Relaxed structures: W2RuPt

In W2RuPt, every Ru atom was replaced by Ni, Cu or Mo. Each began in the structure of W2RuPt, and the atoms and the lattice relaxed within its symmetry.

W2RuPt (Pmmm), relaxed in optB88-vdW (VASP):
{"group": "Pmmm", "cell": {"a": 2.789, "b": 3.944, "c": 5.574}, "sites": [["Pt", "1h", 0.5, 0.5, 0.5], ["Ru", "1f", 0.5, 0.5, 0], ["W", "2q", 0, 0, 0.2358]]}

W2RuPt (Pmmm), relaxed in OFR2 (VASP):
{"group": "Pmmm", "cell": {"a": 2.76, "b": 3.909, "c": 5.515}, "sites": [["Pt", "1h", 0.5, 0.5, 0.5], ["Ru", "1f", 0.5, 0.5, 0], ["W", "2q", 0, 0, 0.2368]]}

W2RuPt (Pmmm), relaxed in r2SCAN+rVV10 (VASP):
{"group": "Pmmm", "cell": {"a": 2.758, "b": 3.906, "c": 5.512}, "sites": [["Pt", "1h", 0.5, 0.5, 0.5], ["Ru", "1f", 0.5, 0.5, 0], ["W", "2q", 0, 0, 0.2355]]}

W2RuPt (Pmmm), relaxed in HSE06 (our DFT code):
{"group": "Pmmm", "cell": {"a": 2.747, "b": 3.909, "c": 5.52}, "sites": [["Pt", "1h", 0.5, 0.5, 0.5], ["Ru", "1f", 0.5, 0.5, 0], ["W", "2q", 0, 0, 0.2373]]}

W2NiPt (Pmmm), relaxed in optB88-vdW (VASP):
{"group": "Pmmm", "cell": {"a": 2.705, "b": 4.0, "c": 5.406}, "sites": [["Ni", "1f", 0.5, 0.5, 0], ["Pt", "1h", 0.5, 0.5, 0.5], ["W", "2q", 0, 0, 0.2367]]}

W2NiPt (Pmmm), relaxed in r2SCAN+rVV10 (VASP):
{"group": "Pmmm", "cell": {"a": 2.67, "b": 3.977, "c": 5.321}, "sites": [["Ni", "1f", 0.5, 0.5, 0], ["Pt", "1h", 0.5, 0.5, 0.5], ["W", "2q", 0, 0, 0.2365]]}

W2NiPt (Pmmm), relaxed in HSE06 (our DFT code):
{"group": "Pmmm", "cell": {"a": 2.669, "b": 3.984, "c": 5.328}, "sites": [["Ni", "1f", 0.5, 0.5, 0], ["Pt", "1h", 0.5, 0.5, 0.5], ["W", "2q", 0, 0, 0.2356]]}

W2CuPt (Pmmm), relaxed in PBEsol (our DFT code):
{"group": "Pmmm", "cell": {"a": 2.668, "b": 4.046, "c": 5.325}, "sites": [["Cu", "1f", 0.5, 0.5, 0], ["Pt", "1h", 0.5, 0.5, 0.5], ["W", "2q", 0, 0, 0.2387]]}

W2CuPt (Pmmm), relaxed in optB88-vdW (VASP):
{"group": "Pmmm", "cell": {"a": 2.698, "b": 4.101, "c": 5.392}, "sites": [["Cu", "1f", 0.5, 0.5, 0], ["Pt", "1h", 0.5, 0.5, 0.5], ["W", "2q", 0, 0, 0.2376]]}

W2CuPt (Pmmm), relaxed in r2SCAN+rVV10 (VASP):
{"group": "Pmmm", "cell": {"a": 2.664, "b": 4.071, "c": 5.311}, "sites": [["Cu", "1f", 0.5, 0.5, 0], ["Pt", "1h", 0.5, 0.5, 0.5], ["W", "2q", 0, 0, 0.2372]]}

W2CuPt (Pmmm), relaxed in HSE06 (our DFT code):
{"group": "Pmmm", "cell": {"a": 2.67, "b": 4.06, "c": 5.356}, "sites": [["Cu", "1f", 0.5, 0.5, 0], ["Pt", "1h", 0.5, 0.5, 0.5], ["W", "2q", 0, 0, 0.2353]]}

W2MoPt (Pmmm), unstable to distortion according to a learned potential, relaxed in PBEsol (our DFT code):
{"group": "Pmmm", "cell": {"a": 2.674, "b": 4.088, "c": 5.65}, "sites": [["Mo", "1f", 0.5, 0.5, 0], ["Pt", "1h", 0.5, 0.5, 0.5], ["W", "2q", 0, 0, 0.2523]]}

W2MoPt (Pmmm), unstable to distortion according to a learned potential, relaxed in optB88-vdW (VASP):
{"group": "Pmmm", "cell": {"a": 2.7, "b": 4.141, "c": 5.714}, "sites": [["Mo", "1f", 0.5, 0.5, 0], ["Pt", "1h", 0.5, 0.5, 0.5], ["W", "2q", 0, 0, 0.2518]]}

W2MoPt (Pmmm), unstable to distortion according to a learned potential, relaxed in OFR2 (VASP):
{"group": "Pmmm", "cell": {"a": 2.676, "b": 4.102, "c": 5.661}, "sites": [["Mo", "1f", 0.5, 0.5, 0], ["Pt", "1h", 0.5, 0.5, 0.5], ["W", "2q", 0, 0, 0.2529]]}

W2MoPt (Pmmm), unstable to distortion according to a learned potential, relaxed in r2SCAN+rVV10 (VASP):
{"group": "Pmmm", "cell": {"a": 2.671, "b": 4.109, "c": 5.662}, "sites": [["Mo", "1f", 0.5, 0.5, 0], ["Pt", "1h", 0.5, 0.5, 0.5], ["W", "2q", 0, 0, 0.2533]]}

W2MoPt (Pmmm), unstable to distortion according to a learned potential, relaxed in HSE06 (our DFT code):
{"group": "Pmmm", "cell": {"a": 2.672, "b": 4.099, "c": 5.671}, "sites": [["Mo", "1f", 0.5, 0.5, 0], ["Pt", "1h", 0.5, 0.5, 0.5], ["W", "2q", 0, 0, 0.2525]]}

W2NiPt (Pmmm), held on the lattice of W2RuPt, relaxed in r2SCAN (our DFT code):
{"group": "Pmmm", "cell": {"a": 2.768, "b": 3.917, "c": 5.532}, "sites": [["Ni", "1f", 0.5, 0.5, 0], ["Pt", "1h", 0.5, 0.5, 0.5], ["W", "2q", 0, 0, 0.2326]]}

W2NiPt (Pmmm), held on the lattice of W2RuPt, relaxed in PBEsol (our DFT code):
{"group": "Pmmm", "cell": {"a": 2.755, "b": 3.903, "c": 5.505}, "sites": [["Ni", "1f", 0.5, 0.5, 0], ["Pt", "1h", 0.5, 0.5, 0.5], ["W", "2q", 0, 0, 0.2339]]}

W2NiPt (Pmmm), held on the lattice of W2RuPt, relaxed in optB88-vdW (VASP):
{"group": "Pmmm", "cell": {"a": 2.789, "b": 3.944, "c": 5.573}, "sites": [["Ni", "1f", 0.5, 0.5, 0], ["Pt", "1h", 0.5, 0.5, 0.5], ["W", "2q", 0, 0, 0.232]]}

W2NiPt (Pmmm), held on the lattice of W2RuPt, relaxed in r2SCAN+rVV10 (VASP):
{"group": "Pmmm", "cell": {"a": 2.758, "b": 3.907, "c": 5.512}, "sites": [["Ni", "1f", 0.5, 0.5, 0], ["Pt", "1h", 0.5, 0.5, 0.5], ["W", "2q", 0, 0, 0.2315]]}

W2NiPt (Pmmm), held on the lattice of W2RuPt, relaxed in HSE06 (our DFT code):
{"group": "Pmmm", "cell": {"a": 2.748, "b": 3.911, "c": 5.518}, "sites": [["Ni", "1f", 0.5, 0.5, 0], ["Pt", "1h", 0.5, 0.5, 0.5], ["W", "2q", 0, 0, 0.2307]]}
